Relaxed structures: ScIn3O6

In ScIn3O6, every Sc atom was replaced by Al, Ga or Y. Each began in the structure of ScIn3O6, and the atoms and the lattice relaxed within its symmetry.

YIn3O6 (R3), relaxed in LDA (VASP):
{"group": "R3", "cell": {"a": 5.525, "c": 14.559}, "sites": [["In", "3a", 0, 0, 0.1439], ["In", "3a", 0, 0, 0.3577], ["In", "3a", 0, 0, 0.8556], ["O", "9b", 0.0351, 0.3666, 0.418], ["O", "9b", 0.05, 0.6816, 0.9166], ["Y", "3a", 0, 0, 0.6389]]}

AlIn3O6 (R3), held on the lattice of ScIn3O6, relaxed in LDA (VASP):
{"group": "R3", "cell": {"a": 5.417, "c": 14.357}, "sites": [["Al", "3a", 0, 0, 0.6511], ["In", "3a", 0, 0, 0.1424], ["In", "3a", 0, 0, 0.3565], ["In", "3a", 0, 0, 0.8627], ["O", "9b", 0.0004, 0.6289, 0.9188], ["O", "9b", 0.0102, 0.286, 0.7436]]}
